Relaxed structures: Fe7NiB4

Hydrostatic pressure was applied to Fe7NiB4. The atoms and the lattice relaxed at each pressure.

Fe7NiB4 (Amm2), at 2.5 GPa, spin-polarized, relaxed in PBE:
{"group": "Amm2", "cell": {"a": 4.209, "b": 7.1, "c": 7.138}, "sites": [["B", "8f", 0.2424, 0.2494, 0.7501], ["Fe", "2a", 0, 0, 0.3338], ["Fe", "2a", 0, 0, 0.6634], ["Fe", "2b", 0.5, 0, 0.1687], ["Fe", "4d", 0, 0.1654, 0.0009], ["Fe", "4e", 0.5, 0.1667, 0.4998], ["Ni", "2b", 0.5, 0, 0.8323]]}

Fe7NiB4 (Amm2), at 5 GPa, spin-polarized, relaxed in PBE:
{"group": "Amm2", "cell": {"a": 4.191, "b": 7.079, "c": 7.117}, "sites": [["B", "8f", 0.2428, 0.2495, 0.7501], ["Fe", "2a", 0, 0, 0.3341], ["Fe", "2a", 0, 0, 0.6632], ["Fe", "2b", 0.5, 0, 0.1684], ["Fe", "4d", 0, 0.1651, 0.0009], ["Fe", "4e", 0.5, 0.1663, 0.4998], ["Ni", "2b", 0.5, 0, 0.8327]]}

Fe7NiB4 (Amm2), at 10 GPa, spin-polarized, relaxed in PBE:
{"group": "Amm2", "cell": {"a": 4.158, "b": 7.039, "c": 7.078}, "sites": [["B", "8f", 0.2436, 0.2496, 0.7501], ["Fe", "2a", 0, 0, 0.3345], ["Fe", "2a", 0, 0, 0.6626], ["Fe", "2b", 0.5, 0, 0.1678], ["Fe", "4d", 0, 0.1647, 0.0009], ["Fe", "4e", 0.5, 0.1657, 0.4997], ["Ni", "2b", 0.5, 0, 0.8335]]}
